Relaxed structures: WSeTe

Sheets with different numbers of (0001) layers were taken from layered WSeTe, stacked as in the bulk. Indices refer to the conventional cell of the ordered crystal (P-3m1). Each sheet stands free in vacuum, and its atoms and in-plane lattice relaxed.

WSeTe (P-3m1), relaxed in r2SCAN+D3(BJ) (VASP):
{"group": "P-3m1", "cell": {"a": 3.414, "c": 27.226}, "sites": [["Se", "2d", "1/3", "2/3", 0.4418], ["Se", "2d", "1/3", "2/3", 0.8079], ["Te", "2d", "1/3", "2/3", 0.3144], ["Te", "2d", "1/3", "2/3", 0.9354], ["W", "2d", "1/3", "2/3", 0.1328], ["W", "2d", "1/3", "2/3", 0.6174]]}

WSeTe (P-3m1), relaxed in PBE+D3(BJ) (VASP):
{"group": "P-3m1", "cell": {"a": 3.388, "c": 26.541}, "sites": [["Se", "2d", "1/3", "2/3", 0.4435], ["Se", "2d", "1/3", "2/3", 0.8063], ["Te", "2d", "1/3", "2/3", 0.311], ["Te", "2d", "1/3", "2/3", 0.9389], ["W", "2d", "1/3", "2/3", 0.1321], ["W", "2d", "1/3", "2/3", 0.6181]]}

A sheet of WSeTe (P-3m1), 1 layer, relaxed in r2SCAN+D3(BJ) (VASP):
3
Lattice="3.4187 0 0 -1.7094 2.9607 0 0 0 16.5184" pbc="T T F"
Te 0 1.974 6.525
W 1.709 0.987 8.382
Se 0 1.974 9.995

A sheet of WSeTe (P-3m1), 2 layers, relaxed in r2SCAN+D3(BJ) (VASP):
6
Lattice="3.4165 0 0 -1.7083 2.9588 0 0 0 23.1478" pbc="T T F"
Te 0 1.973 6.43
W 1.708 0.986 8.287
Se 0 1.973 9.901
Te 1.708 0.986 13.248
W 0 1.973 15.107
Se 1.708 0.986 16.72

A sheet of WSeTe (P-3m1), 2 layers, relaxed in PBE+D3(BJ) (VASP):
6
Lattice="3.3917 0 0 -1.6959 2.9373 0 0 0 23.1478" pbc="T T F"
Te 0 1.958 6.495
W 1.696 0.979 8.377
Se 0 1.958 10.012
Te 1.696 0.979 13.135
W 0 1.958 15.019
Se 1.696 0.979 16.654

A sheet of WSeTe (P-3m1), 3 layers, relaxed in r2SCAN+D3(BJ) (VASP):
9
Lattice="3.4162 0 0 -1.7081 2.9585 0 0 0 29.6638" pbc="T T F"
Te 0 1.972 6.352
W 1.708 0.986 8.209
Se 0 1.972 9.823
Te 1.708 0.986 13.171
W 0 1.972 15.029
Se 1.708 0.986 16.641
Se 0 1.972 19.825
W 1.708 0.986 21.438
Te 0 1.972 23.296

A sheet of WSeTe (P-3m1), 3 layers, relaxed in PBE+D3(BJ) (VASP):
9
Lattice="3.3912 0 0 -1.6956 2.9369 0 0 0 29.6638" pbc="T T F"
Te 0 1.958 6.49
W 1.696 0.979 8.373
Se 0 1.958 10.008
Te 1.696 0.979 13.132
W 0 1.958 15.014
Se 1.696 0.979 16.647
Se 0 1.958 19.656
W 1.696 0.979 21.29
Te 0 1.958 23.173
